Relaxed structures: HfNbTi2O8

One point defect at a time was put into HfNbTi2O8: O vacancy (site 5 of 8); O vacancy (site 6 of 8); Ti vacancy (site 2 of 2). The perfect cell has 24 atoms. Its lattice was held, and the atoms relaxed.

A neutral O vacancy (site 5 of 8) in HfNbTi2O8 (Pmm2), 24-atom cell, relaxed in r2SCAN:
23
Lattice="3.9034 3.8961 0 -3.9034 3.8961 0 0 -3.8961 9.8403" pbc="T T T"
Ti 0 -0.008 0.109
Ti 0 3.904 0.109
O -1.952 3.896 0.38
O 1.952 3.896 0.38
O 0 0.091 2.006
O 0 3.805 2.006
Ti -1.952 3.896 2.327
Ti 1.952 3.896 2.327
O -2.004 1.948 2.73
O 2.004 1.948 2.73
O -1.952 3.896 4.339
O 1.952 3.896 4.339
Hf -1.942 1.948 4.824
Hf 1.942 1.948 4.824
O 0 -1.948 5.407
O 0 1.948 5.445
O -1.941 1.948 7.035
O 1.941 1.948 7.035
Nb 0 -1.948 7.481
Nb 0 1.948 7.569
O 0 -0.049 7.915
O 0 3.946 7.915
O 0 1.948 9.501

A neutral O vacancy (site 5 of 8) in HfNbTi2O8 (Pmm2), 24-atom cell, relaxed in PBEsol:
23
Lattice="3.9028 3.8815 0 -3.9028 3.8815 0 0 -3.8815 9.7402" pbc="T T T"
Ti 0 -0.022 0.111
Ti 0 3.903 0.111
O -1.951 3.881 0.356
O 1.951 3.881 0.356
O 0 0.096 1.995
O 0 3.786 1.995
Ti -1.951 3.881 2.294
Ti 1.951 3.881 2.294
O -2.002 1.941 2.689
O 2.002 1.941 2.689
O -1.951 3.881 4.298
O 1.951 3.881 4.298
Hf -1.934 1.941 4.778
Hf 1.934 1.941 4.778
O 0 -1.941 5.348
O 0 1.941 5.39
O -1.936 1.941 6.981
O 1.936 1.941 6.981
Nb 0 -1.941 7.388
Nb 0 1.941 7.508
O 0 -0.052 7.821
O 0 3.934 7.821
O 0 1.941 9.445

A neutral O vacancy (site 6 of 8) in HfNbTi2O8 (Pmm2), 24-atom cell, relaxed in r2SCAN:
23
Lattice="3.9034 3.8961 0 -3.9034 3.8961 0 0 -3.8961 9.8403" pbc="T T T"
Ti 0 0 0.119
Ti 0 3.896 0.119
O -1.952 3.828 0.391
O 1.952 3.964 0.391
O 0 0 2.016
O 0 3.896 2.016
Ti -1.952 3.897 2.329
Ti 1.952 3.895 2.329
O -1.952 1.948 2.74
O 1.952 1.948 2.727
O -1.952 3.903 4.341
O 1.952 3.889 4.341
Hf -1.952 1.948 4.828
Hf 1.952 1.948 4.851
O 0.032 -1.948 5.453
O -0.032 1.948 5.453
O 1.952 1.948 6.986
Nb 0.007 -1.948 7.512
Nb -0.007 1.948 7.512
O 0 0 7.87
O 0 3.896 7.87
O 0.105 -1.948 9.495
O -0.105 1.948 9.495

A neutral O vacancy (site 6 of 8) in HfNbTi2O8 (Pmm2), 24-atom cell, relaxed in PBEsol:
23
Lattice="3.9028 3.8815 0 -3.9028 3.8815 0 0 -3.8815 9.7402" pbc="T T T"
Ti 0 0 0.134
Ti 0 3.881 0.134
O -1.951 3.811 0.358
O 1.951 3.952 0.358
O 0 0 2.022
O 0 3.881 2.022
Ti -1.951 3.878 2.288
Ti 1.951 3.885 2.288
O -1.951 1.941 2.696
O 1.951 1.941 2.683
O -1.951 3.887 4.3
O 1.951 3.876 4.3
Hf -1.951 1.941 4.784
Hf 1.951 1.941 4.793
O 0.029 -1.941 5.395
O -0.029 1.941 5.395
O 1.951 1.941 6.937
Nb -0.01 -1.941 7.441
Nb 0.01 1.941 7.441
O 0 0 7.778
O 0 3.881 7.778
O 0.111 -1.941 9.414
O -0.111 1.941 9.414

A neutral Ti vacancy (site 2 of 2) in HfNbTi2O8 (Pmm2), 24-atom cell, relaxed in r2SCAN:
23
Lattice="3.9034 3.8961 0 -3.9034 3.8961 0 0 -3.8961 9.8403" pbc="T T T"
Ti -3.658 3.892 0.143
O 1.969 3.758 0.232
Ti -0.035 3.895 0.218
O 0.026 -0.111 1.872
O 0.114 3.878 1.935
Ti 2.051 3.62 2.083
O 1.975 1.997 2.791
O -1.796 1.335 3.253
O -1.79 0.276 4.315
O 1.501 0.193 4.732
Hf 1.875 2.057 4.751
Hf -2.031 2.277 5.049
O -0.106 -2.001 5.475
O -0.038 2.366 5.52
O -2.008 1.848 7.107
O 1.892 2.064 7.117
Nb -0.144 -2.06 7.536
Nb -0.046 1.838 7.519
O 0.072 -0.011 7.654
O -0.155 3.893 7.813
O 0.106 1.934 9.425
O -0.033 -1.939 9.454
O -1.884 0.05 9.773

A neutral Ti vacancy (site 2 of 2) in HfNbTi2O8 (Pmm2), 24-atom cell, relaxed in PBEsol:
23
Lattice="3.9028 3.8815 0 -3.9028 3.8815 0 0 -3.8815 9.7402" pbc="T T T"
Ti -3.639 3.879 0.137
O 1.973 3.737 0.212
Ti -0.014 3.88 0.216
O 0.031 -0.103 1.866
O 0.136 3.865 1.933
Ti 2.063 3.598 2.056
O 1.994 1.97 2.752
O -1.784 1.33 3.218
O -1.789 0.276 4.269
O 1.45 0.206 4.687
Hf 1.867 2.063 4.705
Hf -2.043 2.283 4.995
O -0.113 -2.01 5.41
O -0.052 2.385 5.459
O -2.016 1.836 7.041
O 1.881 2.052 7.046
Nb -0.063 1.834 7.438
Nb -0.157 -2.048 7.457
O 0.068 -0.019 7.569
O -0.155 3.872 7.735
O 0.112 1.926 9.34
O -0.025 -1.936 9.372
O -1.868 0.041 9.679
